ZrTi2Te4 (C2/m)

The starting structure is a calculated one from the Alexandria database (agm003452702).

The geometry is from r2SCAN (VASP, 450 eV cutoff) under symmetry constraints. Single-point runs followed with GAM (VASP). Values from PBEsol (Quantum ESPRESSO) and the machine-learned potential PET-MAD-S 1.6 follow a separate relaxation.

Computing times, on virtual CPUs of a shared Intel Xeon server
Method | k-points | One run
r2SCAN (VASP) | 10×6×10 | not given
r2SCAN (GPAW) | 10×6×10 | 11 min on 8 CPUs
PBEsol (Quantum ESPRESSO) | 10×6×10 | not given
GAM (VASP) | 10×6×10 | not given
PET-MAD-S 1.6 | n/a | under 1 s on 1 CPU
One run is the wall time to compute the 7-atom cell from scratch, at fixed geometry with those k-points, plus any analysis of its bands, orbitals and charges, which differs between methods.

GAM is a nonseparable gradient functional of the Minnesota family, made for molecules, including those with transition metals. The density of states is a broadened average over interpolated bands, and can be 20% or more from the value at the Fermi level itself.

data_ZrTi2Te4
_symmetry_space_group_name_H-M 'C2/m'
_symmetry_Int_Tables_number 12
_cell_length_a 14.743
_cell_length_b 3.888
_cell_length_c 7.179
_cell_angle_alpha 90
_cell_angle_beta 118.96
_cell_angle_gamma 90
loop_
_atom_site_label
_atom_site_fract_x
_atom_site_fract_y
_atom_site_fract_z
Ti1 0.2458 0 0.1951
Zr1 0 0 0
Te1 0.1131 0 0.765
Te2 0.6397 0 0.3169

Property | Method and value
Formation energy (eV/atom) | r2SCAN gives −0.903, PBEsol gives −0.806, PET-MAD-S 1.6 gives −0.916
Volume per atom (Å³) | r2SCAN gives 25.72, PBEsol gives 24.34, PET-MAD-S 1.6 gives 26.06
Bulk modulus (GPa) | PET-MAD-S 1.6 gives 52
Density of states at E_F (states/eV per atom) | r2SCAN gives 0.71, PBEsol gives 0.67, GAM gives 0.77

It has no band gap in r2SCAN, and the states at the Fermi level are mainly Ti d.

At 0 K, PET-MAD-S 1.6 finds no imaginary vibration in a supercell of 14 atoms.